Relaxed structures: Ag13AlGa12O26

A second Al atom was put on Ga sites at different distances from the first, in Al-doped AgGaO2. All runs used one cell of 52 atoms, in which the atoms and the lattice relaxed.

Ag13AlGa12O26 (R-3), relaxed in HSE06:
{"group": "R-3", "cell": {"a": 10.777, "c": 18.542}, "sites": [["Ag", "3a", 0, 0, 0], ["Ag", "18f", 0.0256, 0.5899, 0.6668], ["Ag", "18f", 0.0512, 0.1788, 0.3341], ["Al", "3b", 0, 0, 0.5], ["Ga", "18f", 0.0274, 0.59, 0.1665], ["Ga", "18f", 0.0516, 0.1796, 0.8329], ["O", "6c", 0, 0, 0.1133], ["O", "18f", 0.0254, 0.5896, 0.7798], ["O", "18f", 0.0258, 0.5906, 0.5538], ["O", "18f", 0.0494, 0.1733, 0.4471], ["O", "18f", 0.052, 0.1805, 0.221]]}

Ag13AlGa12O26 (R-3), relaxed in PBEsol:
{"group": "R-3", "cell": {"a": 10.734, "c": 18.503}, "sites": [["Ag", "3a", 0, 0, 0], ["Ag", "18f", 0.0257, 0.59, 0.6667], ["Ag", "18f", 0.0512, 0.1789, 0.3341], ["Al", "3b", 0, 0, 0.5], ["Ga", "18f", 0.0273, 0.59, 0.1665], ["Ga", "18f", 0.0516, 0.1796, 0.8329], ["O", "6c", 0, 0, 0.1127], ["O", "18f", 0.0255, 0.5897, 0.7792], ["O", "18f", 0.0259, 0.5906, 0.5544], ["O", "18f", 0.0493, 0.1731, 0.4466], ["O", "18f", 0.052, 0.1805, 0.2215]]}

Ag13AlGa12O26 (R-3), relaxed in r2SCAN:
{"group": "R-3", "cell": {"a": 10.73, "c": 18.607}, "sites": [["Ag", "3b", 0, 0, 0.5], ["Ag", "18f", 0.0257, 0.4357, 0.1668], ["Ag", "18f", 0.0512, 0.8723, 0.8341], ["Al", "3a", 0, 0, 0], ["Ga", "18f", 0.0273, 0.4373, 0.6665], ["Ga", "18f", 0.0516, 0.872, 0.3329], ["O", "6c", 0, 0, 0.3868], ["O", "18f", 0.0255, 0.4359, 0.2797], ["O", "18f", 0.0259, 0.4353, 0.0539], ["O", "18f", 0.0494, 0.8761, 0.9471], ["O", "18f", 0.052, 0.8715, 0.7211]]}

Ag13Al2Ga11O26 (P-1), close pair, relaxed in HSE06:
{"group": "P-1", "cell": {"a": 8.752, "b": 8.754, "c": 8.755, "alpha": 75.75, "beta": 75.74, "gamma": 75.72}, "sites": [["Ag", "1a", 0, 0, 0], ["Ag", "2i", 0.0773, 0.6921, 0.2306], ["Ag", "2i", 0.1538, 0.3843, 0.4616], ["Ag", "2i", 0.2313, 0.0772, 0.694], ["Ag", "2i", 0.3092, 0.7711, 0.924], ["Ag", "2i", 0.3848, 0.46, 0.1533], ["Ag", "2i", 0.4609, 0.1533, 0.3833], ["Al", "2i", 0.348, 0.1136, 0.0379], ["Ga", "1h", 0.5, 0.5, 0.5], ["Ga", "2i", 0.0401, 0.3439, 0.1143], ["Ga", "2i", 0.1164, 0.0383, 0.3445], ["Ga", "2i", 0.1934, 0.7314, 0.5777], ["Ga", "2i", 0.2698, 0.422, 0.8098], ["Ga", "2i", 0.4242, 0.8096, 0.2663], ["O", "2i", 0.0357, 0.4213, 0.8822], ["O", "2i", 0.0407, 0.2711, 0.3478], ["O", "2i", 0.1183, 0.9651, 0.5796], ["O", "2i", 0.1206, 0.1104, 0.1085], ["O", "2i", 0.1908, 0.8052, 0.3431], ["O", "2i", 0.1951, 0.657, 0.8123], ["O", "2i", 0.2668, 0.4972, 0.5756], ["O", "2i", 0.2761, 0.3407, 0.0421], ["O", "2i", 0.3431, 0.1863, 0.8124], ["O", "2i", 0.3498, 0.044, 0.2643], ["O", "2i", 0.4241, 0.8879, 0.0316], ["O", "2i", 0.427, 0.7348, 0.5013], ["O", "2i", 0.4969, 0.5753, 0.2656]]}

Ag13Al2Ga11O26 (P-1), close pair, relaxed in PBEsol:
{"group": "P-1", "cell": {"a": 8.726, "b": 8.727, "c": 8.729, "alpha": 75.67, "beta": 75.66, "gamma": 75.65}, "sites": [["Ag", "1a", 0, 0, 0], ["Ag", "2i", 0.0773, 0.692, 0.2306], ["Ag", "2i", 0.1538, 0.3843, 0.4617], ["Ag", "2i", 0.2313, 0.0772, 0.6939], ["Ag", "2i", 0.3092, 0.7711, 0.924], ["Ag", "2i", 0.3847, 0.46, 0.1533], ["Ag", "2i", 0.4608, 0.1533, 0.3834], ["Al", "2i", 0.348, 0.1137, 0.038], ["Ga", "1h", 0.5, 0.5, 0.5], ["Ga", "2i", 0.04, 0.344, 0.1144], ["Ga", "2i", 0.1163, 0.0383, 0.3446], ["Ga", "2i", 0.1934, 0.7314, 0.5777], ["Ga", "2i", 0.2697, 0.4222, 0.8097], ["Ga", "2i", 0.4242, 0.8095, 0.2665], ["O", "2i", 0.035, 0.4209, 0.8816], ["O", "2i", 0.0412, 0.2717, 0.3485], ["O", "2i", 0.1188, 0.9657, 0.5801], ["O", "2i", 0.1203, 0.1099, 0.1079], ["O", "2i", 0.1903, 0.8045, 0.3427], ["O", "2i", 0.1956, 0.6576, 0.8129], ["O", "2i", 0.2662, 0.4966, 0.5751], ["O", "2i", 0.2767, 0.341, 0.0427], ["O", "2i", 0.3424, 0.1858, 0.812], ["O", "2i", 0.3502, 0.0447, 0.2648], ["O", "2i", 0.4237, 0.8876, 0.031], ["O", "2i", 0.4276, 0.7354, 0.5018], ["O", "2i", 0.4962, 0.5746, 0.2651]]}

Ag13Al2Ga11O26 (P-1), close pair, relaxed in r2SCAN:
{"group": "P-1", "cell": {"a": 8.749, "b": 8.751, "c": 8.752, "alpha": 75.4, "beta": 75.39, "gamma": 75.38}, "sites": [["Ag", "1a", 0, 0, 0], ["Ag", "2i", 0.0773, 0.6921, 0.2306], ["Ag", "2i", 0.1538, 0.3843, 0.4616], ["Ag", "2i", 0.2313, 0.0773, 0.6939], ["Ag", "2i", 0.3092, 0.7711, 0.9241], ["Ag", "2i", 0.3846, 0.4601, 0.1533], ["Ag", "2i", 0.4608, 0.1532, 0.3834], ["Al", "2i", 0.348, 0.1137, 0.038], ["Ga", "1h", 0.5, 0.5, 0.5], ["Ga", "2i", 0.04, 0.344, 0.1144], ["Ga", "2i", 0.1164, 0.0383, 0.3445], ["Ga", "2i", 0.1934, 0.7314, 0.5777], ["Ga", "2i", 0.2698, 0.4221, 0.8097], ["Ga", "2i", 0.4241, 0.8095, 0.2664], ["O", "2i", 0.0355, 0.4214, 0.8821], ["O", "2i", 0.0408, 0.2712, 0.348], ["O", "2i", 0.1184, 0.9652, 0.5797], ["O", "2i", 0.1207, 0.1104, 0.1084], ["O", "2i", 0.1907, 0.8051, 0.3431], ["O", "2i", 0.1952, 0.6571, 0.8124], ["O", "2i", 0.2667, 0.4971, 0.5756], ["O", "2i", 0.2761, 0.3406, 0.0422], ["O", "2i", 0.343, 0.1863, 0.8124], ["O", "2i", 0.3498, 0.0441, 0.2643], ["O", "2i", 0.4241, 0.888, 0.0316], ["O", "2i", 0.4271, 0.7348, 0.5014], ["O", "2i", 0.4967, 0.5751, 0.2656]]}

Ag13Al2Ga11O26 (P-1), far pair, relaxed in HSE06:
{"group": "P-1", "cell": {"a": 8.753, "b": 8.754, "c": 8.754, "alpha": 75.74, "beta": 75.74, "gamma": 75.74}, "sites": [["Ag", "1a", 0, 0, 0], ["Ag", "2i", 0.0755, 0.2307, 0.6914], ["Ag", "2i", 0.1546, 0.4626, 0.3848], ["Ag", "2i", 0.231, 0.693, 0.0783], ["Ag", "2i", 0.3074, 0.9227, 0.7679], ["Ag", "2i", 0.3854, 0.1527, 0.4619], ["Ag", "2i", 0.4619, 0.3846, 0.1541], ["Al", "2i", 0.2697, 0.8078, 0.4236], ["Ga", "1h", 0.5, 0.5, 0.5], ["Ga", "2i", 0.0385, 0.1143, 0.3481], ["Ga", "2i", 0.1159, 0.3462, 0.0379], ["Ga", "2i", 0.1921, 0.5784, 0.7286], ["Ga", "2i", 0.3458, 0.0375, 0.1175], ["Ga", "2i", 0.4241, 0.2682, 0.806], ["O", "2i", 0.0419, 0.3479, 0.2726], ["O", "2i", 0.0429, 0.8791, 0.4198], ["O", "2i", 0.1125, 0.1127, 0.114], ["O", "2i", 0.1184, 0.5803, 0.9632], ["O", "2i", 0.1901, 0.3436, 0.8033], ["O", "2i", 0.1975, 0.8118, 0.6496], ["O", "2i", 0.2664, 0.5809, 0.4939], ["O", "2i", 0.2723, 0.0348, 0.3533], ["O", "2i", 0.3405, 0.8046, 0.1972], ["O", "2i", 0.3495, 0.2712, 0.0408], ["O", "2i", 0.4201, 0.035, 0.8826], ["O", "2i", 0.4253, 0.5021, 0.7326], ["O", "2i", 0.4966, 0.7363, 0.4275]]}

Ag13Al2Ga11O26 (P-1), far pair, relaxed in PBEsol:
{"group": "P-1", "cell": {"a": 8.727, "b": 8.728, "c": 8.728, "alpha": 75.67, "beta": 75.66, "gamma": 75.66}, "sites": [["Ag", "1a", 0, 0, 0], ["Ag", "2i", 0.0755, 0.2307, 0.6914], ["Ag", "2i", 0.1546, 0.4627, 0.3848], ["Ag", "2i", 0.231, 0.693, 0.0783], ["Ag", "2i", 0.3073, 0.9227, 0.768], ["Ag", "2i", 0.3854, 0.1527, 0.4619], ["Ag", "2i", 0.4619, 0.3846, 0.154], ["Al", "2i", 0.2697, 0.8078, 0.4236], ["Ga", "1h", 0.5, 0.5, 0.5], ["Ga", "2i", 0.0385, 0.1143, 0.348], ["Ga", "2i", 0.1159, 0.3462, 0.0379], ["Ga", "2i", 0.1921, 0.5784, 0.7288], ["Ga", "2i", 0.3458, 0.0375, 0.1174], ["Ga", "2i", 0.4241, 0.2682, 0.8061], ["O", "2i", 0.0426, 0.3485, 0.2731], ["O", "2i", 0.0426, 0.8784, 0.4192], ["O", "2i", 0.1118, 0.1122, 0.1134], ["O", "2i", 0.119, 0.5809, 0.9638], ["O", "2i", 0.1896, 0.3431, 0.8027], ["O", "2i", 0.198, 0.8124, 0.6499], ["O", "2i", 0.2659, 0.5806, 0.4932], ["O", "2i", 0.2728, 0.0351, 0.3539], ["O", "2i", 0.3399, 0.804, 0.1968], ["O", "2i", 0.3502, 0.2717, 0.0413], ["O", "2i", 0.4194, 0.0344, 0.8822], ["O", "2i", 0.4259, 0.5027, 0.7333], ["O", "2i", 0.4969, 0.7369, 0.4281]]}

Ag13Al2Ga11O26 (P-1), far pair, relaxed in r2SCAN:
{"group": "P-1", "cell": {"a": 8.75, "b": 8.75, "c": 8.751, "alpha": 75.4, "beta": 75.39, "gamma": 75.39}, "sites": [["Ag", "1a", 0, 0, 0], ["Ag", "2i", 0.0756, 0.2306, 0.6914], ["Ag", "2i", 0.1546, 0.4626, 0.3848], ["Ag", "2i", 0.2311, 0.693, 0.0782], ["Ag", "2i", 0.3073, 0.9227, 0.7681], ["Ag", "2i", 0.3853, 0.1528, 0.4619], ["Ag", "2i", 0.4619, 0.3846, 0.154], ["Al", "2i", 0.2697, 0.8078, 0.4236], ["Ga", "1h", 0.5, 0.5, 0.5], ["Ga", "2i", 0.0385, 0.1143, 0.348], ["Ga", "2i", 0.1159, 0.3462, 0.0379], ["Ga", "2i", 0.1921, 0.5784, 0.7287], ["Ga", "2i", 0.3458, 0.0375, 0.1174], ["Ga", "2i", 0.4241, 0.2682, 0.8061], ["O", "2i", 0.042, 0.348, 0.2726], ["O", "2i", 0.043, 0.8789, 0.4197], ["O", "2i", 0.1124, 0.1127, 0.1139], ["O", "2i", 0.1185, 0.5804, 0.9633], ["O", "2i", 0.19, 0.3435, 0.8032], ["O", "2i", 0.1975, 0.8119, 0.6496], ["O", "2i", 0.2664, 0.581, 0.4938], ["O", "2i", 0.2723, 0.0348, 0.3533], ["O", "2i", 0.3405, 0.8045, 0.1972], ["O", "2i", 0.3496, 0.2712, 0.0408], ["O", "2i", 0.4199, 0.0349, 0.8826], ["O", "2i", 0.4254, 0.5022, 0.7328], ["O", "2i", 0.4965, 0.7364, 0.4275]]}
